TiRhCu2 (I4/mmm)

The starting structure is a calculated one from the Alexandria database (agm003637253).

How was it computed?
Our DFT code relaxed the cell in r2SCAN, with our DFT code's soft PAW datasets, plane waves to 500 eV, Gaussian smearing of 0.1 eV. A copy was also relaxed with PBEsol (our DFT code).

Computing times, on virtual CPUs of a shared AMD EPYC server
Method | k-points | One run
r2SCAN (our DFT code) | 10×10×10 | 30 s on 1 CPU
PBEsol (our DFT code) | 10×10×10 | 22 s on 1 CPU
OFR2 (VASP) | 10×10×10 | not given
SCAN (GPAW) | 10×10×10 | not given
HSE06 (our DFT code) | 8×8×8 | 55 s on 2 CPUs
HISS+SOC (our DFT code) | 8×8×8 | 1.8 min on 8 CPUs
One run is the wall time to compute the 4-atom cell from scratch, at fixed geometry with those k-points, plus any analysis of its bands, orbitals and charges, which differs between methods.

The plasma energy is the unscreened one, from the bands' slopes on the Fermi surface, which was sampled on a fine grid of its own, and not on the k-mesh. It is not the plasmon's energy, which is shifted by transitions between bands. Among metals that have been measured, Drude fits to optical data mostly come within 10% of such values for simple and noble metals. They are up to about 40% lower for transition metals and their compounds, and lower still for strongly correlated ones. The mean over directions is a root mean square. The resistivity is only the part that phonons cause in a perfect, ordered crystal, by the Boltzmann equation with harmonic phonons and no thermal expansion. In tests, half of 74 compounds measured 1.1 to 2 times r2SCAN's value, or 1.2 to 2.1 times PBEsol's, in part from their defects. A quarter measured more, carbides often several times as much, and a few about a third less than was computed. The mean over directions is the inverse of the mean conductivity, and is near a polycrystal's value.

Where are the atoms?
The crystal is tetragonal (I4/mmm). Its primitive cell in JSON:
{"lattice_angstrom": [[-3.5668, 0.0, 0.0], [0.0, 3.5668, 0.0], [1.7834, -1.7834, -4.0782]], "species": ["Ti", "Cu", "Cu", "Rh"], "fractional": [[0.0, 0.0, 0.0], [0.75, 0.25, 0.5], [0.25, 0.75, 0.5], [0.5, 0.5, 0.0]]}

What does the calculation predict?
Property | r2SCAN | PBEsol
Formation energy (eV/atom) | −0.419 | −0.401
Volume per atom (Å³) | 12.97 | 12.77
Resistivity from phonons at 300 K (mean over directions), in μΩ cm | 19.5 | 17.9
Drude plasma energy (mean over directions), in eV | 4.33 | 4.29

It has no band gap in r2SCAN. It has none in HSE06 or HISS+SOC either.

What is known of its stability?
At 0 K, r2SCAN finds no imaginary vibration in a supercell of 256 atoms.